Crystal record: Pt4S3O (I-42m)

Pt4S3O was modelled from PtS (P42/mmc) by replacing 25% of the S by O in an ordered pattern.

Method
The geometry is from r2SCAN (VASP, 520 eV cutoff) under symmetry constraints. Single-point runs followed with the hybrid HSE06 (VASP).

Computing times, on virtual CPUs of a shared AMD EPYC server
Method | k-points | One run
r2SCAN (VASP) | 7×7×7 | 5 min on 1 CPU
rSCAN (VASP) | 7×7×7 | 6.4 min on 1 CPU
HSE06 (VASP) | 4×4×4 | 12 min on 16 CPUs
One run is the wall time to compute the 8-atom cell from scratch, at fixed geometry with those k-points, plus any analysis of its bands, orbitals and charges, which differs between methods.

Spin-orbit coupling is left out of the properties listed below, though the crystal holds Pt. The formation energy's elemental references include the S8 molecule. The thermal expansion is from quasi-harmonic theory to first order, for the perfect crystal. Against 74 measured crystals, r2SCAN's mean coefficient was typically 10% off, and one time in ten 30% or more. PBEsol's was no worse, at 9% and 21%. The phonons were computed in supercells, with k-meshes of their own. The learned potential's expansion is only a rough guide: typically 10% off PBEsol's, and at times a third or more.

Structure
The crystal is tetragonal (I-42m). Its primitive cell in POSCAR format:
Pt4S3O
1.0
-3.3844 3.3844 0
-3.3844 -3.3844 0
3.3844 0 5.9589
O S Pt
1 3 4
Direct
0.125 0.125 0.25
0.625 0.625 0.25
0.3801 0.3801 0.7601
0.8699 0.8699 0.7399
0.2453 0.7589 0.0042
0.7589 0.2453 0.0042
0.0047 0.0047 0.4958
0.4911 0.4911 0.4958

Stability
At 0 K, r2SCAN finds no imaginary vibration at the zone centre. Its r2SCAN energy of mixing from PtS and PtO in the P42/mmc structure is +17 meV/atom.

Properties
Method | Band gap (eV) | Formation energy (eV/atom) | Volume per atom (Å³) | Mean linear thermal expansion coefficient at 300 K (10⁻⁶/K)
r2SCAN | 0.38 | −0.495 | 17.06 | 4.41
HSE06 | 1.39 | n/a | n/a | n/a

In r2SCAN the gap is direct in this ordered cell; the valence edge is mainly Pt d; the conduction edge is mainly Pt d. Local-orbital AM05 in the program SIESTA disagrees on the band gap, giving 0.00 eV.